Relaxed structures: LaYTiO5

One point defect at a time was put into LaYTiO5: Ti vacancy; Ti-on-La antisite. The perfect cell has 32 atoms. Its lattice was held, and the atoms relaxed.

LaYTiO5 (P1), relaxed in HSE06:
32
Lattice="5.5607 -2.6796 0.106 2.8517 2.6796 7.1387 -2.709 -5.3592 7.0328" pbc="T T T"
O 3.558 -1.373 1.075
Ti 4.889 -2.673 1.801
O 0.692 -1.286 2.444
La 2.575 -0.149 2.994
O 4.206 -2.153 3.623
La 0.277 -2.828 4.146
O 2.16 -3.965 4.695
O 2.16 1.394 4.695
O 2.214 -1.342 5.263
Ti 3.526 -2.671 5.437
O 4.984 -3.938 5.741
O -0.706 -4.052 6.064
O 4.854 -1.373 6.17
Y 1.146 -5.171 6.561
Y 1.146 0.188 6.561
O 2.851 -3.501 7.14
O 2.851 1.858 7.14
Y 4.558 -5.171 7.717
Y 4.558 0.188 7.717
O 0.849 -1.373 8.108
O 0.719 -3.938 8.537
O 6.28 -1.258 8.643
Ti 2.18 -2.673 8.834
O 3.488 -6.702 9.015
O 3.488 -1.342 9.015
O 3.544 -3.965 9.583
La 5.426 -2.828 10.133
O 1.497 -2.153 10.656
La 3.129 -5.508 11.284
O 5.066 -4.022 12.402
Ti 0.817 -2.671 12.469
O 2.275 -3.938 12.774

LaYTiO5 (started in P1), relaxed in PBEsol (doubtful: it relaxed to a cell whose proportions differ from the given one's by over 8%):
{"group": "C2", "cell": {"a": 11.069, "b": 5.345, "c": 7.522, "beta": 110.03}, "sites": [["La", "4c", 0.1668, 0.4745, 0.5845], ["O", "2a", 0, 0.8444, 0], ["O", "2b", 0, 0.0911, 0.5], ["O", "4c", 0.1245, 0.2493, 0.2671], ["O", "4c", 0.144, 0.2468, 0.8571], ["O", "4c", 0.1444, 0.7656, 0.7998], ["O", "4c", 0.1475, 0.7576, 0.3419], ["Ti", "4c", 0.0014, 0.0016, 0.7582], ["Y", "4c", 0.1731, 0.5367, 0.0785]]}

LaYTiO5 (P1), relaxed in r2SCAN:
32
Lattice="5.5693 -2.69 0.1036 2.8527 2.69 7.1644 -2.7167 -5.3799 7.0608" pbc="T T T"
O 3.571 -1.373 1.078
Ti 4.894 -2.681 1.807
O 0.706 -1.295 2.446
La 2.582 -0.138 3.004
O 4.211 -2.195 3.634
La 0.27 -2.828 4.161
O 2.146 -3.985 4.718
O 2.146 1.395 4.718
O 2.21 -1.346 5.273
Ti 3.528 -2.681 5.46
O 4.996 -3.952 5.772
O -0.719 -4.063 6.087
O 4.851 -1.373 6.19
Y 1.143 -5.187 6.579
Y 1.143 0.193 6.579
O 2.853 -3.518 7.165
O 2.853 1.862 7.165
Y 4.562 -5.187 7.75
Y 4.562 0.193 7.75
O 0.855 -1.373 8.139
O 0.709 -3.952 8.557
O 6.279 -1.262 8.661
Ti 2.178 -2.681 8.868
O 3.496 -6.726 9.056
O 3.496 -1.346 9.056
O 3.559 -3.985 9.611
La 5.435 -2.828 10.168
O 1.494 -2.195 10.695
La 3.123 -5.518 11.325
O 5.062 -4.036 12.438
Ti 0.811 -2.681 12.521
O 2.279 -3.952 12.833

A neutral Ti vacancy in LaYTiO5 (P1), 32-atom cell, spin-polarized, relaxed in HSE06:
31
Lattice="5.5607 -2.6796 0.106 2.8517 2.6796 7.1387 -2.709 -5.3592 7.0328" pbc="T T T"
O 1.187 -1.451 2.402
La 2.75 -0.142 3.146
O 4.248 -1.972 3.794
La 0.267 -2.649 4.009
O 2.082 -3.949 4.599
O 2.218 1.393 5.023
O 2.081 -1.394 5.227
Ti 3.569 -2.57 5.307
O 4.893 -3.938 5.726
O -0.793 -3.972 5.963
O 4.804 -1.371 6.204
Y 1.091 -5.07 6.375
Y 1.034 0.025 6.561
O 2.759 -3.573 7.148
O 2.701 1.486 7.438
Y 4.416 -5.187 7.674
Y 4.699 0.197 7.771
O 1.047 -6.463 8.107
O 0.706 -1.462 8.132
O 0.596 -4.012 8.405
O 6.265 -1.316 8.509
Ti 2.178 -2.741 8.701
O 3.463 -1.424 8.93
O 4.055 -6.595 9.345
O 3.343 -3.972 9.624
La 5.305 -2.812 10.081
O 1.401 -2.177 10.615
La 3.206 -5.532 11.406
O 4.992 -4.004 12.314
Ti 0.882 -2.562 12.28
O 2.208 -3.867 12.85

A neutral Ti vacancy in LaYTiO5 (P1), 32-atom cell, spin-polarized, relaxed in PBEsol (doubtful: it relaxed to a cell whose proportions differ from the given one's by over 8%):
31
Lattice="5.5334 -2.6726 0.0999 2.8302 2.6726 7.1197 -2.7031 -5.3452 7.0198" pbc="T T T"
O 1.159 -1.446 2.393
La 2.756 -0.172 3.113
O 4.215 -2.044 3.777
La 0.251 -2.617 4.032
O 2.044 -3.944 4.609
O 2.175 1.338 4.955
O 2.05 -1.391 5.204
Ti 3.529 -2.582 5.32
O 4.852 -3.945 5.775
O -0.847 -3.966 5.989
O 4.789 -1.369 6.184
Y 1.039 -5.088 6.363
Y 1.042 0.041 6.584
O 2.886 1.548 7.012
O 2.685 -3.566 7.159
Y 4.314 -5.159 7.697
Y 4.786 0.18 7.788
O 0.977 -6.391 8.09
O 0.668 -1.476 8.137
O 0.56 -3.964 8.351
O 6.253 -1.374 8.509
Ti 2.172 -2.663 8.745
O 3.438 -1.371 8.915
O 4.119 -6.512 9.412
O 3.32 -3.94 9.612
La 5.296 -2.783 10.058
O 1.399 -2.169 10.604
La 3.142 -5.568 11.312
O 4.905 -4.022 12.267
Ti 0.823 -2.546 12.303
O 2.201 -3.897 12.781

A neutral Ti vacancy in LaYTiO5 (P1), 32-atom cell, spin-polarized, relaxed in r2SCAN:
31
Lattice="5.5693 -2.69 0.1036 2.8527 2.69 7.1644 -2.7167 -5.3799 7.0608" pbc="T T T"
O 1.194 -1.437 2.402
La 2.78 -0.141 3.17
O 4.251 -2.033 3.806
La 0.248 -2.631 4.024
O 2.058 -3.964 4.607
O 2.212 1.38 5.068
O 2.071 -1.399 5.242
Ti 3.563 -2.59 5.343
O 4.883 -3.964 5.773
O -0.829 -3.991 5.99
O 4.809 -1.38 6.233
Y 1.067 -5.107 6.365
Y 1.04 0.024 6.609
O 2.729 -3.579 7.174
O 2.763 1.494 7.402
Y 4.361 -5.213 7.714
Y 4.764 0.211 7.803
O 1.055 -6.429 8.138
O 0.673 -1.494 8.17
O 0.588 -4.05 8.393
O 6.289 -1.344 8.56
Ti 2.183 -2.71 8.745
O 3.457 -1.401 8.944
O 4.17 -6.545 9.452
O 3.32 -3.973 9.657
La 5.311 -2.831 10.122
O 1.399 -2.2 10.648
La 3.203 -5.589 11.414
O 4.979 -4.031 12.337
Ti 0.868 -2.584 12.333
O 2.212 -3.898 12.877

A neutral Ti vacancy in LaYTiO5 (P1), 32-atom cell, spin-polarized, relaxed in r2SCAN+rVV10:
31
Lattice="5.5497 -2.6837 0.1001 2.8384 2.6837 7.1459 -2.7113 -5.3674 7.0458" pbc="T T T"
O 1.198 -1.421 2.387
La 2.786 -0.135 3.166
O 4.239 -2.048 3.791
La 0.233 -2.611 4.001
O 2.041 -3.949 4.591
O 2.199 1.372 5.06
O 2.057 -1.392 5.22
Ti 3.541 -2.593 5.33
O 4.861 -3.96 5.764
O -0.834 -3.976 5.97
O 4.787 -1.378 6.22
Y 1.058 -5.088 6.345
Y 1.036 0.021 6.597
O 2.709 -3.561 7.148
O 2.759 1.514 7.386
Y 4.322 -5.206 7.696
Y 4.765 0.206 7.789
O 1.085 -6.411 8.122
O 0.655 -1.492 8.153
O 0.574 -4.041 8.367
O 6.285 -1.344 8.547
Ti 2.159 -2.701 8.724
O 3.437 -1.39 8.921
O 4.147 -6.54 9.432
O 3.292 -3.972 9.627
La 5.281 -2.824 10.093
O 1.383 -2.206 10.62
La 3.181 -5.583 11.385
O 4.948 -4.021 12.3
Ti 0.853 -2.58 12.309
O 2.198 -3.892 12.853

A neutral Ti-on-La antisite in LaYTiO5 (P1), 32-atom cell, spin-polarized, relaxed in HSE06:
32
Lattice="5.5607 -2.6796 0.106 2.8517 2.6796 7.1387 -2.709 -5.3592 7.0328" pbc="T T T"
O 3.729 -1.577 0.958
Ti 4.775 -2.853 1.714
O 1.072 -1.134 2.31
Ti 1.911 0.469 2.821
O 4.415 -2.588 3.508
La 0.435 -2.573 4.109
O 1.643 1.333 4.371
O 2.014 -4.003 4.74
O 2.244 -1.268 5.031
Ti 3.482 -2.714 5.417
O 4.982 -3.931 5.85
O 4.872 -1.293 6.114
O -0.566 -4.016 6.274
Y 1.138 0.218 6.376
Y 1.224 -5.215 6.608
O 2.896 1.726 6.959
O 2.694 -3.548 7.288
Y 4.627 0.238 7.638
Y 4.426 -4.972 7.709
O 0.822 -1.584 8.185
O 6.379 -1.491 8.59
Ti 2.264 -2.583 8.943
O 3.555 -6.646 8.952
O 3.479 -1.268 9.003
O 0.807 -4.421 9.22
O 3.599 -3.931 9.674
La 5.479 -2.927 10.319
O 1.588 -2.061 10.772
La 2.417 -5.55 11.03
O 5.357 -3.872 12.606
Ti 1.08 -2.477 12.61
O 2.417 -3.876 12.741

A neutral Ti-on-La antisite in LaYTiO5 (P1), 32-atom cell, spin-polarized, relaxed in PBEsol:
32
Lattice="5.5334 -2.6726 0.0999 2.8302 2.6726 7.1197 -2.7031 -5.3452 7.0198" pbc="T T T"
O 3.685 -1.521 1.013
Ti 4.771 -2.857 1.668
O 1.047 -1.133 2.322
Ti 1.912 0.478 2.786
O 4.296 -2.674 3.571
La 0.418 -2.593 4.109
O 1.611 1.296 4.372
O 2.056 -3.979 4.749
O 2.239 -1.308 5.06
Ti 3.499 -2.711 5.323
O 4.967 -3.926 5.837
O 4.767 -1.332 6.066
O -0.554 -3.985 6.247
Y 1.117 0.207 6.376
Y 1.219 -5.197 6.612
O 2.852 1.698 6.963
O 2.719 -3.53 7.234
Y 4.612 0.208 7.648
Y 4.422 -4.953 7.7
O 0.839 -1.517 8.139
O 6.237 -1.445 8.485
O 3.504 -6.625 8.928
Ti 2.246 -2.579 8.919
O 3.504 -1.263 9.05
O 0.816 -4.323 9.159
O 3.612 -3.941 9.65
La 5.472 -2.874 10.254
O 1.573 -2.05 10.75
La 2.416 -5.504 10.994
O 5.258 -3.883 12.544
Ti 1.048 -2.465 12.576
O 2.386 -3.896 12.725

A neutral Ti-on-La antisite in LaYTiO5 (P1), 32-atom cell, spin-polarized, relaxed in r2SCAN+rVV10:
32
Lattice="5.5497 -2.6837 0.1001 2.8384 2.6837 7.1459 -2.7113 -5.3674 7.0458" pbc="T T T"
O 3.711 -1.538 1.015
Ti 4.782 -2.863 1.707
O 1.07 -1.134 2.32
Ti 1.925 0.477 2.815
O 4.348 -2.695 3.565
La 0.408 -2.585 4.114
O 1.663 1.338 4.388
O 2.025 -3.991 4.764
O 2.268 -1.277 5.027
Ti 3.497 -2.724 5.369
O 4.975 -3.942 5.863
O 4.819 -1.327 6.101
O -0.579 -4.02 6.274
Y 1.136 0.209 6.4
Y 1.209 -5.214 6.641
O 2.872 1.714 6.979
O 2.712 -3.534 7.268
Y 4.419 -4.988 7.724
Y 4.63 0.211 7.67
O 0.832 -1.547 8.166
O 6.283 -1.468 8.538
Ti 2.243 -2.591 8.943
O 3.524 -6.658 8.979
O 3.484 -1.267 9.054
O 0.803 -4.36 9.172
O 3.597 -3.95 9.683
La 5.466 -2.886 10.302
O 1.56 -2.082 10.78
La 2.403 -5.544 11.045
O 5.306 -3.879 12.617
Ti 1.035 -2.495 12.619
O 2.401 -3.903 12.766
